Relaxed structures: FeGa3

Biaxial strain was applied to FeGa3 in the (001) plane. Positive strain is tensile. The atoms and the rest of the lattice relaxed, so that the only stress is the imposed one.

FeGa3 (P42/mnm), -1.2% biaxial strain in the (001) plane, relaxed in r2SCAN (VASP):
{"group": "P4_2/mnm", "cell": {"a": 6.112, "c": 6.566}, "sites": [["Fe", "4f", 0.1569, 0.8431, 0.5], ["Ga", "4c", 0, 0.5, 0], ["Ga", "8j", 0.1563, 0.1563, 0.2639]]}

FeGa3 (P42/mnm), -1.2% biaxial strain in the (001) plane, relaxed in PBEsol (GPAW):
{"group": "P4_2/mnm", "cell": {"a": 6.128, "c": 6.563}, "sites": [["Fe", "4f", 0.1556, 0.8444, 0.5], ["Ga", "4c", 0, 0.5, 0], ["Ga", "8j", 0.1571, 0.1571, 0.2628]]}

FeGa3 (P42/mnm), +1.2% biaxial strain in the (001) plane, relaxed in r2SCAN (VASP):
{"group": "P4_2/mnm", "cell": {"a": 6.26, "c": 6.407}, "sites": [["Fe", "4f", 0.1571, 0.8429, 0.5], ["Ga", "4c", 0, 0.5, 0], ["Ga", "8j", 0.1542, 0.1542, 0.2633]]}

FeGa3 (P42/mnm), +1.2% biaxial strain in the (001) plane, relaxed in PBEsol (GPAW):
{"group": "P4_2/mnm", "cell": {"a": 6.277, "c": 6.397}, "sites": [["Fe", "4f", 0.1558, 0.8442, 0.5], ["Ga", "4c", 0, 0.5, 0], ["Ga", "8j", 0.1551, 0.1551, 0.2622]]}

FeGa3 (P42/mnm), +2.4% biaxial strain in the (001) plane, relaxed in r2SCAN (VASP):
{"group": "P4_2/mnm", "cell": {"a": 6.334, "c": 6.328}, "sites": [["Fe", "4f", 0.1572, 0.8428, 0.5], ["Ga", "4c", 0, 0.5, 0], ["Ga", "8j", 0.1531, 0.1531, 0.2628]]}

FeGa3 (P42/mnm), +2.4% biaxial strain in the (001) plane, relaxed in PBEsol (GPAW):
{"group": "P4_2/mnm", "cell": {"a": 6.351, "c": 6.313}, "sites": [["Fe", "4f", 0.1558, 0.8442, 0.5], ["Ga", "4c", 0, 0.5, 0], ["Ga", "8j", 0.1541, 0.1541, 0.2617]]}

FeGa3 (P42/mnm), +2.4% biaxial strain in the (001) plane, other dimensions held, relaxed in r2SCAN (VASP):
{"group": "P4_2/mnm", "cell": {"a": 6.334, "c": 6.489}, "sites": [["Fe", "4f", 0.1579, 0.8421, 0.5], ["Ga", "4c", 0, 0.5, 0], ["Ga", "8j", 0.1539, 0.1539, 0.264]]}

FeGa3 (P42/mnm), +2.4% biaxial strain in the (001) plane, other dimensions held, relaxed in PBEsol (GPAW):
{"group": "P4_2/mnm", "cell": {"a": 6.351, "c": 6.48}, "sites": [["Fe", "4f", 0.1565, 0.8435, 0.5], ["Ga", "4c", 0, 0.5, 0], ["Ga", "8j", 0.155, 0.155, 0.2632]]}
